Relaxed structures: MgZn5Se2Te4

A uniaxial stress strained MgZn5Se2Te4 along [1-100]. Positive strain is tensile. Indices refer to the conventional cell of the ordered crystal (P3m1). The atoms and the rest of the lattice relaxed, so that the only stress is the imposed one.

MgZn5Se2Te4 (P3m1), relaxed in HSE06 (VASP):
{"group": "P3m1", "cell": {"a": 4.265, "c": 21.112}, "sites": [["Mg", "1a", 0, 0, 0.5074], ["Se", "1a", 0, 0, 0.9537], ["Se", "1c", "2/3", "1/3", 0.8023], ["Te", "1a", 0, 0, 0.284], ["Te", "1a", 0, 0, 0.6398], ["Te", "1c", "2/3", "1/3", 0.1138], ["Te", "1c", "2/3", "1/3", 0.4537], ["Zn", "1a", 0, 0, 0.1582], ["Zn", "1a", 0, 0, 0.8364], ["Zn", "1c", "2/3", "1/3", 0.3282], ["Zn", "1c", "2/3", "1/3", 0.6852], ["Zn", "1c", "2/3", "1/3", 0.9875]]}

MgZn5Se2Te4 (P3m1), +0.75% uniaxial strain along [1-100], relaxed in HSE06 (VASP):
{"group": "Cm", "cell": {"a": 7.442, "b": 4.252, "c": 21.082, "beta": 90.01}, "sites": [["Mg", "2a", 0.4998, 0.5, 0.4927], ["Se", "2a", 0.0014, 0, 0.0463], ["Se", "2a", 0.332, 0, 0.1977], ["Te", "2a", 0.0012, 0, 0.7159], ["Te", "2a", 0.0016, 0, 0.3601], ["Te", "2a", 0.3316, 0, 0.5461], ["Te", "2a", 0.3321, 0, 0.8861], ["Zn", "2a", 0, 0, 0.8419], ["Zn", "2a", 0.3332, 0, 0.6719], ["Zn", "2a", 0.3336, 0, 0.3149], ["Zn", "2a", 0.3341, 0, 0.0126], ["Zn", "2a", 0.4993, 0.5, 0.1637]]}

MgZn5Se2Te4 (P3m1), +0.75% uniaxial strain along [1-100], relaxed in PBEsol (VASP):
{"group": "Cm", "cell": {"a": 7.358, "b": 4.204, "c": 20.918, "beta": 90.01}, "sites": [["Mg", "2a", 0.4998, 0.5, 0.4921], ["Se", "2a", 0.0016, 0, 0.0459], ["Se", "2a", 0.332, 0, 0.1967], ["Te", "2a", 0.0014, 0, 0.717], ["Te", "2a", 0.0016, 0, 0.3588], ["Te", "2a", 0.3314, 0, 0.548], ["Te", "2a", 0.3319, 0, 0.8865], ["Zn", "2a", 0.3334, 0, 0.6731], ["Zn", "2a", 0.3335, 0, 0.3137], ["Zn", "2a", 0.3341, 0, 0.0126], ["Zn", "2a", 0.4994, 0.5, 0.1632], ["Zn", "2a", 0.4999, 0.5, 0.8424]]}

MgZn5Se2Te4 (P3m1), +0.75% uniaxial strain along [1-100], relaxed in r2SCAN (VASP):
{"group": "Cm", "cell": {"a": 7.408, "b": 4.233, "c": 21.011, "beta": 90.02}, "sites": [["Mg", "2a", 0.0008, 0, 0.4926], ["Se", "2a", 0.0009, 0, 0.0463], ["Se", "2a", 0.3319, 0, 0.1974], ["Te", "2a", 0.0014, 0, 0.7163], ["Te", "2a", 0.0015, 0, 0.3596], ["Te", "2a", 0.332, 0, 0.8863], ["Te", "2a", 0.3326, 0, 0.5468], ["Zn", "2a", 0.3333, 0, 0.6723], ["Zn", "2a", 0.3333, 0, 0.0126], ["Zn", "2a", 0.3334, 0, 0.3144], ["Zn", "2a", 0.4991, 0.5, 0.1635], ["Zn", "2a", 0.4999, 0.5, 0.842]]}

MgZn5Se2Te4 (P3m1), +1.5% uniaxial strain along [1-100], relaxed in HSE06 (VASP):
{"group": "Cm", "cell": {"a": 7.497, "b": 4.241, "c": 21.051, "beta": 90.01}, "sites": [["Mg", "2a", 0.4997, 0.5, 0.4928], ["Se", "2a", 0.0029, 0, 0.0462], ["Se", "2a", 0.331, 0, 0.1976], ["Te", "2a", 0.0025, 0, 0.7158], ["Te", "2a", 0.003, 0, 0.36], ["Te", "2a", 0.33, 0, 0.546], ["Te", "2a", 0.3304, 0, 0.886], ["Zn", "2a", 0.3333, 0, 0.672], ["Zn", "2a", 0.3338, 0, 0.3151], ["Zn", "2a", 0.3351, 0, 0.0127], ["Zn", "2a", 0.4987, 0.5, 0.1638], ["Zn", "2a", 0.4996, 0.5, 0.8421]]}

MgZn5Se2Te4 (P3m1), +1.5% uniaxial strain along [1-100], relaxed in PBEsol (VASP):
{"group": "Cm", "cell": {"a": 7.413, "b": 4.193, "c": 20.89, "beta": 90.01}, "sites": [["Mg", "2a", 0.4993, 0.5, 0.4923], ["Se", "2a", 0.0032, 0, 0.0459], ["Se", "2a", 0.3309, 0, 0.1967], ["Te", "2a", 0.0028, 0, 0.7168], ["Te", "2a", 0.0032, 0, 0.3588], ["Te", "2a", 0.3295, 0, 0.5479], ["Te", "2a", 0.3301, 0, 0.8863], ["Zn", "2a", 0.3335, 0, 0.6732], ["Zn", "2a", 0.3339, 0, 0.3138], ["Zn", "2a", 0.3351, 0, 0.0125], ["Zn", "2a", 0.4989, 0.5, 0.1634], ["Zn", "2a", 0.4994, 0.5, 0.8425]]}

MgZn5Se2Te4 (P3m1), +1.5% uniaxial strain along [1-100], relaxed in r2SCAN (VASP):
{"group": "Cm", "cell": {"a": 7.464, "b": 4.222, "c": 20.982, "beta": 90.03}, "sites": [["Mg", "2a", 0.001, 0, 0.4927], ["Se", "2a", 0.0034, 0, 0.0462], ["Se", "2a", 0.331, 0, 0.1973], ["Te", "2a", 0.0022, 0, 0.7162], ["Te", "2a", 0.0023, 0, 0.3595], ["Te", "2a", 0.33, 0, 0.8862], ["Te", "2a", 0.3313, 0, 0.5467], ["Zn", "2a", 0.3328, 0, 0.6724], ["Zn", "2a", 0.3328, 0, 0.3145], ["Zn", "2a", 0.3356, 0, 0.0126], ["Zn", "2a", 0.4986, 0.5, 0.1635], ["Zn", "2a", 0.499, 0.5, 0.8422]]}

MgZn5Se2Te4 (P3m1), +2.25% uniaxial strain along [1-100], relaxed in HSE06 (VASP):
{"group": "Cm", "cell": {"a": 7.553, "b": 4.231, "c": 21.017, "beta": 90.0}, "sites": [["Mg", "2a", 0.4995, 0.5, 0.4929], ["Se", "2a", 0.0044, 0, 0.0461], ["Se", "2a", 0.3298, 0, 0.1975], ["Te", "2a", 0.0039, 0, 0.7157], ["Te", "2a", 0.0043, 0, 0.3599], ["Te", "2a", 0.3284, 0, 0.5458], ["Te", "2a", 0.3289, 0, 0.8859], ["Zn", "2a", 0.3336, 0, 0.6721], ["Zn", "2a", 0.3341, 0, 0.3152], ["Zn", "2a", 0.3363, 0, 0.0128], ["Zn", "2a", 0.4978, 0.5, 0.1639], ["Zn", "2a", 0.4992, 0.5, 0.8422]]}

MgZn5Se2Te4 (P3m1), +2.25% uniaxial strain along [1-100], relaxed in PBEsol (VASP):
{"group": "Cm", "cell": {"a": 7.468, "b": 4.182, "c": 20.856, "beta": 90.02}, "sites": [["Mg", "2a", 0.4989, 0.5, 0.4924], ["Se", "2a", 0.0048, 0, 0.0458], ["Se", "2a", 0.3298, 0, 0.1966], ["Te", "2a", 0.0041, 0, 0.7167], ["Te", "2a", 0.0047, 0, 0.3587], ["Te", "2a", 0.3276, 0, 0.5477], ["Te", "2a", 0.3287, 0, 0.8863], ["Zn", "2a", 0.3337, 0, 0.6733], ["Zn", "2a", 0.3342, 0, 0.314], ["Zn", "2a", 0.3361, 0, 0.0126], ["Zn", "2a", 0.4984, 0.5, 0.1634], ["Zn", "2a", 0.4991, 0.5, 0.8426]]}

MgZn5Se2Te4 (P3m1), +2.25% uniaxial strain along [1-100], relaxed in r2SCAN (VASP):
{"group": "Cm", "cell": {"a": 7.519, "b": 4.211, "c": 20.953, "beta": 90.04}, "sites": [["Mg", "2a", 0.0004, 0, 0.4929], ["Se", "2a", 0.0056, 0, 0.0461], ["Se", "2a", 0.3297, 0, 0.1973], ["Te", "2a", 0.003, 0, 0.7161], ["Te", "2a", 0.0034, 0, 0.3595], ["Te", "2a", 0.3291, 0, 0.8861], ["Te", "2a", 0.3292, 0, 0.5466], ["Zn", "2a", 0.3324, 0, 0.6725], ["Zn", "2a", 0.3327, 0, 0.3147], ["Zn", "2a", 0.3377, 0, 0.0126], ["Zn", "2a", 0.4977, 0.5, 0.1636], ["Zn", "2a", 0.4991, 0.5, 0.8423]]}

MgZn5Se2Te4 (P3m1), +2.25% uniaxial strain along [1-100], other dimensions held, relaxed in HSE06 (VASP):
{"group": "Cm", "cell": {"a": 7.553, "b": 4.265, "c": 21.112, "beta": 90.0}, "sites": [["Mg", "2a", 0.5, 0.5, 0.493], ["Se", "2a", 0.003, 0, 0.0462], ["Se", "2a", 0.3306, 0, 0.1977], ["Te", "2a", 0.0028, 0, 0.7157], ["Te", "2a", 0.003, 0, 0.36], ["Te", "2a", 0.33, 0, 0.5458], ["Te", "2a", 0.3303, 0, 0.8859], ["Zn", "2a", 0.3335, 0, 0.6721], ["Zn", "2a", 0.3338, 0, 0.3152], ["Zn", "2a", 0.3355, 0, 0.0127], ["Zn", "2a", 0.498, 0.5, 0.1638], ["Zn", "2a", 0.4996, 0.5, 0.8421]]}

MgZn5Se2Te4 (P3m1), +2.25% uniaxial strain along [1-100], other dimensions held, relaxed in PBEsol (VASP):
{"group": "Cm", "cell": {"a": 7.468, "b": 4.217, "c": 20.948, "beta": 90.0}, "sites": [["Mg", "2a", 0.4993, 0.5, 0.4925], ["Se", "2a", 0.0034, 0, 0.0458], ["Se", "2a", 0.3309, 0, 0.1967], ["Te", "2a", 0.003, 0, 0.7167], ["Te", "2a", 0.0032, 0, 0.3586], ["Te", "2a", 0.3293, 0, 0.5477], ["Te", "2a", 0.33, 0, 0.8862], ["Zn", "2a", 0.3336, 0, 0.6733], ["Zn", "2a", 0.3338, 0, 0.314], ["Zn", "2a", 0.3354, 0, 0.0126], ["Zn", "2a", 0.4988, 0.5, 0.1633], ["Zn", "2a", 0.4994, 0.5, 0.8426]]}

MgZn5Se2Te4 (P3m1), +2.25% uniaxial strain along [1-100], other dimensions held, relaxed in r2SCAN (VASP):
{"group": "Cm", "cell": {"a": 7.519, "b": 4.245, "c": 21.039, "beta": 90.0}, "sites": [["Mg", "2a", 0.0008, 0, 0.4929], ["Se", "2a", 0.0045, 0, 0.0462], ["Se", "2a", 0.3304, 0, 0.1974], ["Te", "2a", 0.0021, 0, 0.716], ["Te", "2a", 0.0024, 0, 0.3595], ["Te", "2a", 0.3297, 0, 0.886], ["Te", "2a", 0.3307, 0, 0.5465], ["Zn", "2a", 0.3325, 0, 0.6724], ["Zn", "2a", 0.3328, 0, 0.3147], ["Zn", "2a", 0.3374, 0, 0.0125], ["Zn", "2a", 0.4977, 0.5, 0.1636], ["Zn", "2a", 0.4987, 0.5, 0.8422]]}
